Relaxed structures: Hf2Ni3Si4

Films of Hf2Ni3Si4 with (110) faces were cut to different thicknesses. Each has the bulk's composition, and bare surfaces. Indices refer to the conventional cell of the ordered crystal (Cmce). The in-plane lattice was held at the bulk's, and all atoms relaxed.

Hf2Ni3Si4 (Cmce), relaxed in r2SCAN (VASP):
{"group": "Cmce", "cell": {"a": 5.147, "b": 13.568, "c": 6.822}, "sites": [["Hf", "8f", 0, 0.104, 0.5981], ["Ni", "4a", 0, 0, 0], ["Ni", "8e", 0.25, 0.2294, 0.25], ["Si", "8e", 0.25, 0.0619, 0.25], ["Si", "8f", 0, 0.1814, 0.9781]]}

Hf2Ni3Si4 (Cmce), relaxed in PBEsol (VASP):
{"group": "Cmce", "cell": {"a": 5.132, "b": 13.534, "c": 6.819}, "sites": [["Hf", "8f", 0, 0.104, 0.5977], ["Ni", "4a", 0, 0, 0], ["Ni", "8e", 0.25, 0.2292, 0.25], ["Si", "8e", 0.25, 0.0614, 0.25], ["Si", "8f", 0, 0.1816, 0.9773]]}

The (110) surface of Hf2Ni3Si4 (Cmce), 4.8 Å film, relaxed in r2SCAN (VASP):
18
Lattice="6.8216 0 0 0 7.256 0 0 0 17.2093" pbc="T T F"
Si 5.134 0.352 6.744
Si 3.51 3.961 6.695
Hf 5.965 5.032 7.055
Ni 5.404 2.535 7.37
Ni 1.552 3.01 7.549
Ni 3.484 6.333 7.529
Hf 0.703 0.515 7.833
Si 3.292 1.495 7.964
Si 1.654 5.201 7.983
Si 6.703 3.025 9.245
Si 5.064 6.574 9.226
Hf 4.114 4.005 9.376
Ni 4.963 1.51 9.661
Ni 0.073 5.442 9.68
Ni 1.993 1.985 9.84
Hf 2.554 6.744 10.155
Si 0.099 0.558 10.514
Si 1.723 4.167 10.465

The (110) surface of Hf2Ni3Si4 (Cmce), 4.8 Å film, relaxed in PBEsol (VASP):
18
Lattice="6.8185 0 0 0 7.2371 0 0 0 17.2093" pbc="T T F"
Si 5.143 0.32 6.7
Si 3.507 3.914 6.702
Hf 5.981 4.995 7.082
Ni 5.412 2.498 7.377
Ni 1.52 2.985 7.526
Ni 3.482 6.31 7.52
Hf 0.687 0.496 7.847
Si 3.29 1.479 7.957
Si 1.661 5.168 8.013
Si 5.07 6.577 9.196
Si 6.699 3.029 9.253
Hf 4.096 4.012 9.362
Ni 4.929 1.523 9.683
Ni 0.073 5.435 9.69
Ni 2.003 2.01 9.832
Hf 2.572 6.75 10.127
Si 0.098 0.594 10.508
Si 1.734 4.188 10.509

The (110) surface of Hf2Ni3Si4 (Cmce), 7.2 Å film, relaxed in r2SCAN (VASP):
27
Lattice="6.8216 0 0 0 7.256 0 0 0 19.6086" pbc="T T F"
Si 5.195 0.314 6.575
Si 3.512 3.962 6.692
Hf 5.969 5.042 7.009
Ni 5.301 2.457 7.34
Ni 3.456 6.305 7.409
Ni 1.671 2.952 7.562
Si 3.296 1.395 7.936
Hf 0.658 0.463 7.968
Si 1.643 5.178 8.067
Si 6.721 3.144 8.961
Si 5.084 6.661 8.98
Hf 4.117 4.087 9.377
Ni 4.948 1.575 9.72
Ni 0 5.432 9.804
Ni 1.874 2.033 9.888
Hf 2.705 6.777 10.232
Si 0.101 0.464 10.647
Si 1.737 4.203 10.629
Si 5.179 5.686 11.541
Hf 6.163 3.145 11.641
Si 3.526 2.212 11.672
Ni 5.15 0.656 12.046
Ni 3.365 4.559 12.199
Ni 1.52 1.15 12.269
Hf 0.852 5.822 12.599
Si 3.309 6.901 12.917
Si 1.627 3.294 13.033

The (110) surface of Hf2Ni3Si4 (Cmce), 7.2 Å film, relaxed in PBEsol (VASP):
27
Lattice="6.8185 0 0 0 7.2371 0 0 0 19.6086" pbc="T T F"
Si 5.197 0.303 6.573
Si 3.514 3.94 6.708
Hf 5.977 5.017 7.028
Ni 5.3 2.446 7.347
Ni 3.452 6.285 7.409
Ni 1.651 2.94 7.561
Si 3.287 1.392 7.944
Hf 0.654 0.456 7.969
Si 1.643 5.162 8.086
Si 6.711 3.122 8.979
Si 5.079 6.637 8.976
Hf 4.117 4.077 9.382
Ni 4.932 1.568 9.724
Ni 0 5.418 9.804
Ni 1.887 2.03 9.884
Hf 2.702 6.759 10.227
Si 0.107 0.476 10.63
Si 1.74 4.198 10.632
Si 5.175 5.673 11.523
Hf 6.164 3.142 11.64
Si 3.531 2.206 11.664
Ni 5.168 0.659 12.048
Ni 3.367 4.55 12.2
Ni 1.518 1.152 12.262
Hf 0.842 5.819 12.581
Si 3.304 6.895 12.901
Si 1.622 3.295 13.036

The (110) surface of Hf2Ni3Si4 (Cmce), 9.6 Å film, relaxed in r2SCAN (VASP):
36
Lattice="6.8216 0 0 0 7.256 0 0 0 22.0079" pbc="T T F"
Si 5.191 0.295 6.525
Si 3.496 3.956 6.675
Hf 5.969 5.02 7.001
Ni 5.288 2.439 7.337
Ni 3.44 6.301 7.403
Ni 1.672 2.941 7.561
Hf 0.659 0.453 7.934
Si 3.302 1.377 7.95
Si 1.65 5.161 8.075
Si 5.085 6.675 8.915
Si 6.703 3.118 8.97
Hf 4.11 4.085 9.365
Ni 5.02 1.541 9.728
Ni 0.005 5.433 9.76
Ni 1.816 2.037 9.883
Hf 2.725 6.747 10.275
Si 0.138 0.494 10.602
Si 1.715 4.205 10.649
Si 3.549 2.201 11.406
Si 5.125 5.747 11.359
Hf 6.136 3.205 11.733
Ni 5.227 0.658 12.124
Ni 3.416 4.519 12.248
Ni 1.609 1.154 12.28
Hf 0.699 5.866 12.643
Si 3.292 6.833 13.038
Si 1.675 3.276 13.093
Si 5.061 4.79 13.933
Si 6.713 1.319 14.058
Hf 4.069 2.243 14.074
Ni 5.083 7.01 14.447
Ni 0.029 3.65 14.605
Ni 1.877 0.256 14.671
Hf 2.558 4.931 15.007
Si 0.085 5.995 15.333
Si 1.78 2.401 15.483

The (110) surface of Hf2Ni3Si4 (Cmce), 9.6 Å film, relaxed in PBEsol (VASP):
36
Lattice="6.8185 0 0 0 7.2371 0 0 0 22.0079" pbc="T T F"
Si 5.191 0.285 6.528
Si 3.498 3.932 6.69
Hf 5.977 4.995 7.022
Ni 5.286 2.429 7.346
Ni 3.437 6.279 7.406
Ni 1.651 2.929 7.561
Hf 0.653 0.445 7.94
Si 3.292 1.373 7.962
Si 1.65 5.146 8.092
Si 5.081 6.649 8.917
Si 6.695 3.099 8.989
Hf 4.107 4.071 9.37
Ni 5.016 1.534 9.731
Ni 0.006 5.416 9.765
Ni 1.832 2.031 9.88
Hf 2.724 6.726 10.272
Si 0.146 0.499 10.599
Si 1.716 4.196 10.654
Si 3.555 2.189 11.409
Si 5.125 5.73 11.354
Hf 6.133 3.2 11.736
Ni 5.241 0.657 12.128
Ni 3.415 4.51 12.243
Ni 1.607 1.155 12.277
Hf 0.698 5.854 12.638
Si 3.286 6.827 13.019
Si 1.672 3.277 13.091
Si 5.059 4.78 13.916
Si 6.701 1.315 14.046
Hf 4.063 2.244 14.068
Ni 5.06 6.997 14.447
Ni 0.028 3.647 14.602
Ni 1.877 0.26 14.661
Hf 2.567 4.93 14.986
Si 0.089 5.994 15.318
Si 1.781 2.403 15.48
